Relaxed structures: RuRh2NiAl4

One point defect at a time was put into RuRh2NiAl4: Al vacancy (next to 6 Al, 4 Rh and 4 Ru); Rh vacancy (8-fold site). The perfect cell has 32 atoms. Its lattice was held, and the atoms relaxed.

RuRh2NiAl4 (P4mm), relaxed in r2SCAN+SOC:
{"group": "P4mm", "cell": {"a": 2.978, "c": 11.617}, "sites": [["Al", "1b", 0.5, 0.5, 0.123], ["Al", "1b", 0.5, 0.5, 0.367], ["Al", "1b", 0.5, 0.5, 0.626], ["Al", "1b", 0.5, 0.5, 0.8835], ["Ni", "1a", 0, 0, 0.999], ["Rh", "1a", 0, 0, 0.5015], ["Rh", "1a", 0, 0, 0.7569], ["Ru", "1a", 0, 0, 0.2431]]}

A neutral Al vacancy (next to 6 Al, 4 Rh and 4 Ru) in RuRh2NiAl4 (P4mm), 32-atom cell, relaxed in r2SCAN:
{"group": "I4mm", "cell": {"a": 5.956, "c": 23.23}, "sites": [["Al", "2a", 0, 0, 0.0659], ["Al", "2a", 0, 0, 0.1857], ["Al", "2a", 0, 0, 0.3087], ["Al", "2a", 0, 0, 0.4394], ["Al", "2a", 0, 0, 0.6884], ["Al", "2a", 0, 0, 0.8088], ["Al", "2a", 0, 0, 0.9401], ["Al", "4b", 0, 0.5, 0.0647], ["Al", "4b", 0, 0.5, 0.1881], ["Al", "4b", 0, 0.5, 0.3088], ["Al", "4b", 0, 0.5, 0.4383], ["Ni", "8c", 0.249, 0.249, 0.2502], ["Rh", "8c", 0.2491, 0.2491, 0.5], ["Rh", "8c", 0.2499, 0.2499, 0.8717], ["Ru", "8c", 0.2456, 0.2456, 0.6274]]}

A neutral Al vacancy (next to 6 Al, 4 Rh and 4 Ru) in RuRh2NiAl4 (P4mm), 32-atom cell, relaxed in PBEsol:
{"group": "I4mm", "cell": {"a": 5.945, "c": 23.195}, "sites": [["Al", "2a", 0, 0, 0.0658], ["Al", "2a", 0, 0, 0.1858], ["Al", "2a", 0, 0, 0.3089], ["Al", "2a", 0, 0, 0.4394], ["Al", "2a", 0, 0, 0.6884], ["Al", "2a", 0, 0, 0.8089], ["Al", "2a", 0, 0, 0.9401], ["Al", "4b", 0, 0.5, 0.0645], ["Al", "4b", 0, 0.5, 0.1881], ["Al", "4b", 0, 0.5, 0.3089], ["Al", "4b", 0, 0.5, 0.4382], ["Ni", "8c", 0.2489, 0.2489, 0.2502], ["Rh", "8c", 0.2488, 0.2488, 0.5], ["Rh", "8c", 0.2498, 0.2498, 0.8718], ["Ru", "8c", 0.2454, 0.2454, 0.6273]]}

A neutral Al vacancy (next to 6 Al, 4 Rh and 4 Ru) in RuRh2NiAl4 (P4mm), 32-atom cell, relaxed in r2SCAN+SOC:
{"group": "I4mm", "cell": {"a": 5.956, "c": 23.234}, "sites": [["Al", "2a", 0, 0, 0.0659], ["Al", "2a", 0, 0, 0.1857], ["Al", "2a", 0, 0, 0.3087], ["Al", "2a", 0, 0, 0.4393], ["Al", "2a", 0, 0, 0.6884], ["Al", "2a", 0, 0, 0.8088], ["Al", "2a", 0, 0, 0.9401], ["Al", "4b", 0, 0.5, 0.0647], ["Al", "4b", 0, 0.5, 0.1881], ["Al", "4b", 0, 0.5, 0.3088], ["Al", "4b", 0, 0.5, 0.4382], ["Ni", "8c", 0.249, 0.249, 0.2502], ["Rh", "8c", 0.2491, 0.2491, 0.4999], ["Rh", "8c", 0.2499, 0.2499, 0.8717], ["Ru", "8c", 0.2456, 0.2456, 0.6274]]}

A neutral Rh vacancy (8-fold site) in RuRh2NiAl4 (P4mm), 32-atom cell, relaxed in r2SCAN:
{"group": "I4mm", "cell": {"a": 5.956, "c": 23.23}, "sites": [["Al", "8c", 0.2461, 0.2461, 0.1876], ["Al", "8c", 0.249, 0.249, 0.316], ["Al", "8c", 0.2493, 0.2493, 0.9383], ["Al", "8c", 0.25, 0.25, 0.5585], ["Ni", "2a", 0, 0, 0.5006], ["Ni", "2a", 0, 0, 0.9998], ["Ni", "4b", 0, 0.5, 0.0006], ["Rh", "2a", 0, 0, 0.1219], ["Rh", "2a", 0, 0, 0.6219], ["Rh", "2a", 0, 0, 0.7491], ["Rh", "4b", 0, 0.5, 0.1226], ["Rh", "4b", 0, 0.5, 0.2493], ["Ru", "2a", 0, 0, 0.3781], ["Ru", "2a", 0, 0, 0.8781], ["Ru", "4b", 0, 0.5, 0.3773]]}

A neutral Rh vacancy (8-fold site) in RuRh2NiAl4 (P4mm), 32-atom cell, relaxed in PBEsol:
{"group": "I4mm", "cell": {"a": 5.945, "c": 23.195}, "sites": [["Al", "8c", 0.2454, 0.2454, 0.1878], ["Al", "8c", 0.2479, 0.2479, 0.3155], ["Al", "8c", 0.2488, 0.2488, 0.9385], ["Al", "8c", 0.2497, 0.2497, 0.5586], ["Ni", "2a", 0, 0, 0.5007], ["Ni", "2a", 0, 0, 0.9998], ["Ni", "4b", 0, 0.5, 0.0006], ["Rh", "2a", 0, 0, 0.1216], ["Rh", "2a", 0, 0, 0.6221], ["Rh", "2a", 0, 0, 0.749], ["Rh", "4b", 0, 0.5, 0.1227], ["Rh", "4b", 0, 0.5, 0.2493], ["Ru", "2a", 0, 0, 0.3786], ["Ru", "2a", 0, 0, 0.8777], ["Ru", "4b", 0, 0.5, 0.3772]]}

A neutral Rh vacancy (8-fold site) in RuRh2NiAl4 (P4mm), 32-atom cell, relaxed in r2SCAN+SOC:
{"group": "I4mm", "cell": {"a": 5.956, "c": 23.234}, "sites": [["Al", "8c", 0.2461, 0.2461, 0.1876], ["Al", "8c", 0.249, 0.249, 0.316], ["Al", "8c", 0.2493, 0.2493, 0.9383], ["Al", "8c", 0.2499, 0.2499, 0.5585], ["Ni", "2a", 0, 0, 0.5007], ["Ni", "2a", 0, 0, 0.9998], ["Ni", "4b", 0, 0.5, 0.0006], ["Rh", "2a", 0, 0, 0.1219], ["Rh", "2a", 0, 0, 0.6219], ["Rh", "2a", 0, 0, 0.7491], ["Rh", "4b", 0, 0.5, 0.1226], ["Rh", "4b", 0, 0.5, 0.2493], ["Ru", "2a", 0, 0, 0.3781], ["Ru", "2a", 0, 0, 0.8781], ["Ru", "4b", 0, 0.5, 0.3773]]}
